Relaxed structures: SrNi4O8

In SrNi4O8, one Ni atom in 8 (site 1 of 2) was replaced by S or Sb. All runs used one cell of 26 atoms, in which the atoms and the lattice relaxed.

S substituting for Ni (site 1 of 2) in SrNi4O8 (R-3m), 1 in 8, spin-polarized, relaxed in PBEsol:
{"group": "R-3m", "cell": {"a": 5.651, "c": 34.207}, "sites": [["Ni", "3b", 0, 0, 0.5], ["Ni", "9d", 0, 0.5, 0.5], ["Ni", "9e", 0, 0.5, 0], ["O", "6c", 0, 0, 0.1388], ["O", "6c", 0, 0, 0.3589], ["O", "18h", 0.013, 0.5065, 0.8619], ["O", "18h", 0.0485, 0.5242, 0.6383], ["S", "3a", 0, 0, 0], ["Sr", "6c", 0, 0, 0.251]]}

S substituting for Ni (site 1 of 2) in SrNi4O8 (R-3m), 1 in 8, spin-polarized, relaxed in r2SCAN:
{"group": "R-3m", "cell": {"a": 5.653, "c": 34.637}, "sites": [["Ni", "3b", 0, 0, 0.5], ["Ni", "9d", 0, 0.5, 0.5], ["Ni", "9e", 0, 0.5, 0], ["O", "6c", 0, 0, 0.139], ["O", "6c", 0, 0, 0.3591], ["O", "18h", 0.0191, 0.5095, 0.8618], ["O", "18h", 0.0491, 0.5245, 0.6387], ["S", "3a", 0, 0, 0], ["Sr", "6c", 0, 0, 0.2513]]}

Sb substituting for Ni (site 1 of 2) in SrNi4O8 (R-3m), 1 in 8, spin-polarized, relaxed in PBEsol:
{"group": "R-3", "cell": {"a": 5.768, "c": 35.024}, "sites": [["Ni", "3a", 0, 0, 0], ["Ni", "9d", 0, 0.5, 0.5], ["Ni", "9e", 0, 0.5, 0], ["O", "6c", 0, 0, 0.1425], ["O", "6c", 0, 0, 0.3599], ["O", "18f", 0.001, 0.4749, 0.1356], ["O", "18f", 0.0128, 0.5064, 0.3603], ["Sb", "3b", 0, 0, 0.5], ["Sr", "6c", 0, 0, 0.2508]]}

Sb substituting for Ni (site 1 of 2) in SrNi4O8 (R-3m), 1 in 8, spin-polarized, relaxed in r2SCAN:
{"group": "R-3", "cell": {"a": 5.767, "c": 35.461}, "sites": [["Ni", "3b", 0, 0, 0.5], ["Ni", "9d", 0, 0.5, 0.5], ["Ni", "9e", 0, 0.5, 0], ["O", "6c", 0, 0, 0.1402], ["O", "6c", 0, 0, 0.3576], ["O", "18f", 0.0029, 0.5261, 0.6361], ["O", "18f", 0.0197, 0.5098, 0.8604], ["Sb", "3a", 0, 0, 0], ["Sr", "6c", 0, 0, 0.2496]]}
